Pb6SnSe2Te5 (I4mm)

The starting structure is that of PbTe (Fm-3m), with 2/7 of the Te replaced by Se and 1/7 of the Pb replaced by Sn in one ordered arrangement.

How was it computed?
Structure relaxed by r2SCAN in our DFT code. Relaxed separately: PBEsol (our DFT code) and the machine-learned potential PET-OMat-S.

Computing times, on virtual CPUs of a shared AMD EPYC server
Method | k-points | One run
r2SCAN (our DFT code) | 6×6×6 | 2.3 min on 2 CPUs
r2SCAN (VASP) | 6×6×6 | not given
PBEsol (our DFT code) | 6×6×6 | 2.6 min on 1 CPU
r2SCAN+rVV10 (our DFT code) | 6×6×6 | 81 s on 2 CPUs
HSE06 (our DFT code) | 3×3×3 | 1.7 min on 4 CPUs
PET-OMat-S | n/a | under 1 s on 1 CPU
One run is the wall time to compute the 14-atom cell from scratch, at fixed geometry with those k-points, plus any analysis of its bands, orbitals and charges, which differs between methods. Semilocal runs correct the energies, forces and stresses of HSE06 (our DFT code) for a coarse k-mesh, and a single run's time leaves them out.

Where are the atoms?
{"space_group": "I4mm (No. 107)", "abc_angstrom": [4.551, 4.551, 45.106], "angles": [90, 90, 90], "sites": [["Se", "2a", 0, 0, 0.0005], ["Se", "2a", 0, 0, 0.5668], ["Sn", "2a", 0, 0, 0.5043], ["Te", "2a", 0, 0, 0.139], ["Te", "2a", 0, 0, 0.7112], ["Te", "2a", 0, 0, 0.2843], ["Te", "2a", 0, 0, 0.8577], ["Te", "2a", 0, 0, 0.4297], ["Pb", "2a", 0, 0, 0.0685], ["Pb", "2a", 0, 0, 0.6416], ["Pb", "2a", 0, 0, 0.2142], ["Pb", "2a", 0, 0, 0.7879], ["Pb", "2a", 0, 0, 0.36], ["Pb", "2a", 0, 0, 0.9344]]}

Sn has 5 Se at 2.82 to 3.22 and 1 Te at 3.37 Å.

What does the calculation predict?
Property | Method and value
Formation energy (eV/atom) | r2SCAN gives −0.498, PBEsol gives −0.385, PET-OMat-S gives −0.421

The hybrid DD-r2SCANH in our DFT code has no result, as it needs a permittivity, and no sound one was reached.

What is known of its stability?
The polar vibrations of monochalcogenides of Ge, Sn or Pb are sensitive to the pseudopotential, the basis and, with a narrow gap or none, the k-mesh. Under one functional, two programs can differ on them by tens of cm⁻¹, and even on whether the cell is stable, so a difference between methods needn't come from the functional. At 0 K, PBEsol finds it unstable, with imaginary vibration at the zone centre (down to 71i cm⁻¹).